Relaxed structures: InGaAl2O6

In InGaAl2O6, one Al atom in 8 (site 2 of 2) was replaced by Si, Sn or Pb. All runs used one cell of 40 atoms, in which the atoms and the lattice relaxed.

Si substituting for Al (site 2 of 2) in InGaAl2O6 (R3), 1 in 8, relaxed in PBEsol (VASP):
{"group": "R3", "cell": {"a": 10.101, "c": 13.43}, "sites": [["Al", "3a", 0, 0, 0.1417], ["Al", "9b", 0.0008, 0.4995, 0.3514], ["Al", "9b", 0.0016, 0.5033, 0.1447], ["Ga", "3a", 0, 0, 0.6478], ["Ga", "9b", 0.003, 0.5023, 0.6493], ["In", "3a", 0, 0, 0.8621], ["In", "9b", 0.0009, 0.5006, 0.867], ["O", "9b", 0.0023, 0.1602, 0.41], ["O", "9b", 0.0057, 0.6715, 0.0802], ["O", "9b", 0.006, 0.1701, 0.0803], ["O", "9b", 0.0359, 0.3516, 0.5833], ["O", "9b", 0.0365, 0.851, 0.5839], ["O", "9b", 0.1445, 0.1261, 0.2546], ["O", "9b", 0.1493, 0.6852, 0.5835], ["O", "9b", 0.1681, 0.0063, 0.7451], ["Si", "3a", 0, 0, 0.3487]]}

Sn substituting for Al (site 2 of 2) in InGaAl2O6 (R3), 1 in 8, relaxed in PBEsol (VASP):
{"group": "R3", "cell": {"a": 10.203, "c": 13.5}, "sites": [["Al", "3a", 0, 0, 0.1408], ["Al", "9b", 0.0017, 0.5014, 0.3521], ["Al", "9b", 0.1694, 0.8289, 0.4801], ["Ga", "3a", 0, 0, 0.6477], ["Ga", "9b", 0.0094, 0.5036, 0.6481], ["In", "3a", 0, 0, 0.8625], ["In", "9b", 0.0028, 0.5006, 0.8657], ["O", "9b", 0.0042, 0.1659, 0.0781], ["O", "9b", 0.0058, 0.6677, 0.0785], ["O", "9b", 0.0342, 0.8498, 0.5822], ["O", "9b", 0.0369, 0.3503, 0.5849], ["O", "9b", 0.1427, 0.4732, 0.0817], ["O", "9b", 0.1522, 0.6867, 0.5836], ["O", "9b", 0.1564, 0.1321, 0.2471], ["O", "9b", 0.1608, 0.001, 0.7464], ["Sn", "3a", 0, 0, 0.3634]]}

Pb substituting for Al (site 2 of 2) in InGaAl2O6 (R3), 1 in 8, spin-polarized, relaxed in PBEsol (VASP):
{"group": "R3", "cell": {"a": 10.225, "c": 13.455}, "sites": [["Al", "3a", 0, 0, 0.1447], ["Al", "9b", 0.0005, 0.501, 0.3526], ["Al", "9b", 0.1717, 0.3437, 0.4799], ["Ga", "3a", 0, 0, 0.6481], ["Ga", "9b", 0.0086, 0.5027, 0.6474], ["In", "3a", 0, 0, 0.8642], ["In", "9b", 0.0053, 0.5012, 0.8656], ["O", "9b", 0.0007, 0.6734, 0.4107], ["O", "9b", 0.0018, 0.1587, 0.7465], ["O", "9b", 0.0035, 0.1633, 0.0778], ["O", "9b", 0.0326, 0.8498, 0.5797], ["O", "9b", 0.0381, 0.3502, 0.5851], ["O", "9b", 0.1266, 0.4556, 0.0812], ["O", "9b", 0.1522, 0.6865, 0.5834], ["O", "9b", 0.1593, 0.1336, 0.2448], ["Pb", "3a", 0, 0, 0.3786]]}
